Relaxed structures: In2AlAs3

In In2AlAs3, every As atom was replaced by N, P or Sb. Each began in the structure of In2AlAs3, and the atoms and the lattice relaxed within its symmetry.

In2AlAs3 (I-4m2), relaxed in PBE (VASP):
{"group": "I-4m2", "cell": {"a": 4.263, "c": 18.089}, "sites": [["Al", "2d", 0, 0.5, 0.75], ["As", "2a", 0, 0, 0], ["As", "4e", 0, 0, 0.324], ["In", "4f", 0, 0.5, 0.0875]]}

In2AlN3 (I-4m2), relaxed in PBE (VASP):
{"group": "I-4m2", "cell": {"a": 3.402, "c": 14.567}, "sites": [["Al", "2d", 0, 0.5, 0.75], ["In", "4f", 0, 0.5, 0.0916], ["N", "2a", 0, 0, 0], ["N", "4e", 0, 0, 0.3156]]}

In2AlP3 (I-4m2), relaxed in PBE (VASP):
{"group": "I-4m2", "cell": {"a": 4.099, "c": 17.413}, "sites": [["Al", "2d", 0, 0.5, 0.75], ["In", "4f", 0, 0.5, 0.0878], ["P", "2a", 0, 0, 0], ["P", "4e", 0, 0, 0.3235]]}

In2AlP3 (I-4m2), held on the lattice of In2AlAs3, relaxed in PBE (VASP):
{"group": "I-4m2", "cell": {"a": 4.263, "c": 18.089}, "sites": [["Al", "2d", 0, 0.5, 0.75], ["In", "4f", 0, 0.5, 0.0876], ["P", "2a", 0, 0, 0], ["P", "4e", 0, 0, 0.3239]]}
